Crystal record: Tl2YbCl4 (I4/mmm)

This crystal was built from Cs2YbCl4 (I4/mmm) by replacing Cs by Tl.

Our DFT code relaxed the cell in r2SCAN, with our DFT code's soft PAW datasets, plane waves to 500 eV, Gaussian smearing of 0.1 eV. That geometry also served for r2SCAN+SOC (our DFT code). A copy was also relaxed with the hybrid HSE06 (our DFT code) and PBEsol (our DFT code).

Computing times, on virtual CPUs of a shared AMD EPYC server
Method | k-points | One run
r2SCAN (our DFT code) | 7×7×7 | 74 s on 1 CPU
r2SCAN (VASP) | 7×7×7 | not given
PBEsol (our DFT code) | 7×7×7 | 41 s on 1 CPU
r2SCAN+SOC (our DFT code) | 7×7×7 | 3.5 min on 2 CPUs
rMS-RPBEl (VASP) | 7×7×7 | not given
HSE06 (our DFT code) | 7×7×7 | 2.3 min on 12 CPUs
One run is the wall time to compute the 7-atom cell from scratch, at fixed geometry with those k-points, plus any analysis of its bands, orbitals and charges, which differs between methods.

A machine-learned potential finds that this structure, once disturbed, distorts and gains at least 69 meV per atom.

Tetragonal, I4/mmm (No. 139), with a = 5.311 Å, c = 15.955 Å
Cl 4c (0, 1/2, 0), 4e (0, 0, 0.1692)
Tl 4e (0, 0, 0.3577)
Yb 2a (0, 0, 0)

At 0 K, r2SCAN finds it unstable, with imaginary vibration at the zone centre (down to 31i cm⁻¹).

Band gap (eV): r2SCAN gives 0.23, HSE06 gives 2.00, PBEsol gives 0.24, r2SCAN+SOC gives 0.02
Formation energy (eV/atom): r2SCAN gives −1.781, HSE06 gives −1.668, PBEsol gives −1.528
Volume per atom (Å³): r2SCAN gives 32.15, HSE06 gives 33.82, PBEsol gives 30.87
Highest phonon at Γ (cm⁻¹): r2SCAN gives 264, PBEsol gives 264

The r2SCAN gap is so narrow that the bands may be crossed or inverted. In VASP, r2SCAN gives a band gap of 4.32 eV. rMS-RPBEl typically makes a semiconductor's gap 0.8 eV too narrow. rMS-RPBEl in the program VASP disagrees on the band gap, giving 4.37 eV. AM05 in the program VASP disagrees on the band gap, giving 3.91 eV. The machine-learned potential PET-OMat-S has no result, as it relaxes the crystal to another structure.